Tetragonal Fe9Co5Ni2 from first principles

The starting structure is that of Fe9Co7 (Pm-3m), with 2/7 of the Co replaced by Ni in one ordered arrangement.

Method
PBEsol: plane-wave DFT (VASP), gave the structure
PET-OMat-S: machine-learned potential, relaxed for itself

Computing times, on virtual CPUs of a shared Intel Xeon server
Method | k-points | One run
PBEsol (VASP) | 6×6×6 | 2.5 min on 12 CPUs
PET-OMat-S | n/a | under 1 s on 1 CPU
One run is the wall time to compute the 16-atom cell from scratch, at fixed geometry with those k-points, plus any analysis of its bands, orbitals and charges, which differs between methods.

The density of states is a broadened average over interpolated bands, and can be 20% or more from the value at the Fermi level itself. The spins were started parallel, and another order may lie lower.

Structure
The crystal is tetragonal (P4/mmm). Its primitive cell in POSCAR format:
Fe9Co5Ni2
1.0
5.5897 0 0
0 0 -5.5897
0 5.6411 0
Fe Co Ni
9 5 2
Direct
0.7514 0.7514 0.75
0.2486 0.7514 0.75
0.2486 0.2486 0.25
0.7514 0.2486 0.75
0.7514 0.7514 0.25
0.7514 0.2486 0.25
0.2486 0.2486 0.75
0.2486 0.7514 0.25
0 0 0
0 0.5 0.5
0.5 0 0
0.5 0 0.5
0 0 0.5
0 0.5 0
0.5 0.5 0
0.5 0.5 0.5

Stability
At 0 K, PET-OMat-S finds a vibration that is very soft or unstable.

Properties
Property | Method and value
Formation energy (eV/atom) | PBEsol gives 0.008, PET-OMat-S gives −0.022
Spin moment per atom (μB) | PBEsol gives 2.15
Volume per atom (Å³) | PBEsol gives 11.02, PET-OMat-S gives 11.51
Bulk modulus (GPa) | PET-OMat-S gives 169
Density of states within 0.4 eV of E_F (states/eV per atom) | PBEsol gives 0.94

It has no band gap in PBEsol.